Crystal record: Cd2MgZnS4 (P2221)

Cd2MgZnS4 was modelled from CdZnTe2 (I-42d) by making a 2 + 2 superlattice of Zn and Mg (001) planes, then replacing Te by S.

The geometry is from PBEsol (VASP, 450 eV cutoff) under symmetry constraints. Single-point runs followed with the hybrid PBE0@PBE (GPAW) and SCAN (VASP). Values from the machine-learned potential MACE-MPA-0 follow a separate relaxation.

Computing times, on virtual CPUs of a shared server
Method | k-points | One run
PBEsol (VASP) | 4×4×2 | not given
SCAN (VASP) | 4×4×2 | not given
PBE0@PBE (GPAW) | 3×3×1 | 5.4 min on 4 CPUs
MACE-MPA-0 | n/a | under 1 s on 1 CPU
One run is the wall time to compute the 16-atom cell from scratch, at fixed geometry with those k-points, plus any analysis of its bands, orbitals and charges, which differs between methods.

The formation energy's elemental references include the S8 molecule.

data_Cd2MgZnS4
_symmetry_space_group_name_H-M 'P2221'
_symmetry_Int_Tables_number 17
_cell_length_a 5.677
_cell_length_b 11.311
_cell_length_c 5.654
_cell_angle_alpha 90
_cell_angle_beta 90
_cell_angle_gamma 90
loop_
_atom_site_label
_atom_site_fract_x
_atom_site_fract_y
_atom_site_fract_z
Mg1 0.5 0.1291 0.25
Zn1 0 0.3796 0.25
Cd1 0 0.129 0.75
Cd2 0.5 0.6215 0.25
S1 0.2646 0 0
S2 0.2224 0.5 0
S3 0.2421 0.2578 0.4781

Mg has 4 S at 2.43 Å; Zn has 4 S at 2.33 Å; Cd has 4 S at 2.52 to 2.53 Å.

Property | Method and value
Band gap (eV) | PBEsol gives 1.73, PBE0@PBE gives 3.60, SCAN gives 2.32
Formation energy (eV/atom) | PBEsol gives −0.861, MACE-MPA-0 gives −0.877
Volume per atom (Å³) | PBEsol gives 22.69, MACE-MPA-0 gives 23.79
Bulk modulus (GPa) | MACE-MPA-0 gives 56
Harmonic-mean electron mass (m_e) | PBEsol gives 0.171
Harmonic-mean hole mass (m_e) | PBEsol gives 0.41

In PBEsol the gap is direct; the valence edge is mainly S p; the conduction edge is mainly S s and Cd s.

At 0 K, MACE-MPA-0 finds no imaginary vibration in a supercell of 64 atoms.